Relaxed structures: TiV5Sb2

One point defect at a time was put into TiV5Sb2: V-on-Ti antisite; H interstitial. The perfect cell has 32 atoms. Its lattice was held, and the atoms relaxed.

A neutral V-on-Ti antisite in TiV5Sb2 (P-4m2), 32-atom cell, relaxed in r2SCAN:
{"group": "I-4m2", "cell": {"a": 9.918, "c": 9.894}, "sites": [["Sb", "8i", 0, 0.2489, 0.8749], ["Sb", "8i", 0, 0.2496, 0.3741], ["Ti", "2b", 0, 0, 0.5], ["Ti", "4f", 0, 0.5, 0.5001], ["V", "2a", 0, 0, 0], ["V", "2c", 0, 0.5, 0.25], ["V", "2d", 0, 0.5, 0.75], ["V", "4e", 0, 0, 0.2449], ["V", "16j", 0.1248, 0.2491, 0.125], ["V", "16j", 0.1252, 0.2502, 0.6257]]}

A neutral V-on-Ti antisite in TiV5Sb2 (P-4m2), 32-atom cell, relaxed in PBEsol:
{"group": "I-4m2", "cell": {"a": 9.846, "c": 9.815}, "sites": [["Sb", "8i", 0, 0.2489, 0.8748], ["Sb", "8i", 0, 0.2496, 0.374], ["Ti", "2b", 0, 0, 0.5], ["Ti", "4f", 0, 0.5, 0.5002], ["V", "2a", 0, 0, 0], ["V", "2c", 0, 0.5, 0.25], ["V", "2d", 0, 0.5, 0.75], ["V", "4e", 0, 0, 0.245], ["V", "16j", 0.1248, 0.2492, 0.1249], ["V", "16j", 0.1253, 0.2501, 0.6257]]}

A neutral H interstitial in TiV5Sb2 (P-4m2), 32-atom cell, relaxed in r2SCAN:
{"group": "I-4m2", "cell": {"a": 9.918, "c": 9.894}, "sites": [["H", "2a", 0, 0, 0], ["Sb", "8i", 0, 0.2507, 0.3771], ["Sb", "8i", 0, 0.2517, 0.8745], ["Ti", "8h", 0.2493, 0.2507, 0.25], ["V", "8g", 0.2495, 0.2495, 0], ["V", "8i", 0, 0.1241, 0.6246], ["V", "8i", 0, 0.1286, 0.1281], ["V", "8i", 0, 0.374, 0.1249], ["V", "8i", 0, 0.3755, 0.6248]]}

A neutral H interstitial in TiV5Sb2 (P-4m2), 32-atom cell, relaxed in PBEsol:
{"group": "I-4m2", "cell": {"a": 9.846, "c": 9.815}, "sites": [["H", "2a", 0, 0, 0], ["Sb", "8i", 0, 0.2506, 0.3772], ["Sb", "8i", 0, 0.2513, 0.8746], ["Ti", "8h", 0.2494, 0.2506, 0.25], ["V", "8g", 0.2495, 0.2495, 0], ["V", "8i", 0, 0.1243, 0.6246], ["V", "8i", 0, 0.1293, 0.1279], ["V", "8i", 0, 0.3742, 0.1247], ["V", "8i", 0, 0.3754, 0.6248]]}
